Crystal record: Ca3V2O8 (C2)

Ca3V2O8 was derived from Sr3V2O8 (C2) by replacing Sr by Ca.

PBEsol: plane-wave DFT (GPAW), gave the structure
HSE06: hybrid DFT (VASP), at the PBEsol geometry
r2SCAN: meta-GGA DFT (VASP), at the PBEsol geometry
TASK: meta-GGA DFT (VASP), at the PBEsol geometry

Computing times, on virtual CPUs of a shared Intel Xeon server
Method | k-points | One run
PBEsol (GPAW) | 6×6×4 | 2.6 min on 6 CPUs
r2SCAN (VASP) | 6×6×4 | not given
TASK (VASP) | 6×6×4 | not given
r2SCANh (VASP) | 3×3×2 | not given
HSE06 (VASP) | 3×3×2 | not given
HSE06+BSE (VASP) | 5×5×3 | not given
One run is the wall time to compute the 13-atom cell from scratch, at fixed geometry with those k-points, plus any analysis of its bands, orbitals and charges, which differs between methods. The time of a method with +BSE in its name includes its semilocal bands and screening, but not the run whose gap it borrows.

TASK is a meta-GGA for band gaps, whose exchange depends strongly on the kinetic energy density, with LDA correlation.

The crystal is monoclinic, C2 (No. 5), with a = 9.613 Å, b = 5.416 Å, c = 6.993 Å, β = 116.3°. Its sites are O 4c (0.035, 0.239, 0.321), 4c (0.491, 0.253, 0.289), 4c (0.172, 0.423, 0.053), 4c (0.241, 0.442, 0.705); V 4c (0.098, 0.470, 0.788); Ca 2a (0, 0.022, 0), 4c (0.308, 0.460, 0.409). V has 4 O at 1.69 to 1.72 Å.

The machine-learned potential PET-OMAD-S relaxes the crystal into a higher symmetry, or very nearly so.

Property | Method and value
Band gap (eV) | PBEsol gives 3.43, HSE06 gives 5.08, r2SCAN gives 3.88, TASK gives 4.28
Formation energy (eV/atom) | PBEsol gives −2.843
Volume per atom (Å³) | PBEsol gives 12.56
Harmonic-mean electron mass (m_e) | PBEsol gives 2.300, r2SCAN gives 2.517
Harmonic-mean hole mass (m_e) | PBEsol gives 2.30, r2SCAN gives 2.32

In PBEsol the gap is indirect; the valence edge is mainly O p; the conduction edge is mainly V d. Excitons were added by the Bethe-Salpeter equation (HSE06+BSE, in VASP), on PBEsol bands moved rigidly to the gap of HSE06. In tests, such excitons' binding energies lay up to 35% above those of published calculations. The ions are held still. In a polar crystal their screening weakens the real binding, at times severalfold if it is well under 1 eV. The equation's k-mesh and limited bands can put its refractive index 5% off, or 10% near the absorption edge. HSE06's gap is often 1 to 3 eV too narrow in a wide-gap crystal, and about 1 eV in a thin film, which puts the excitons too low by as much, and an index up to 15% too high. In HSE06+BSE, the lowest direct exciton's binding energy is 1.72 eV, the lowest bright exciton's energy is 3.86 eV and the mean refractive index at 589 nm is 2.06. The binding energy counts from the smallest direct gap, and that exciton is dark or weak.

A sample of this composition has been made, with a cell that fits R3c (Sánchez-Martín et al., 2023).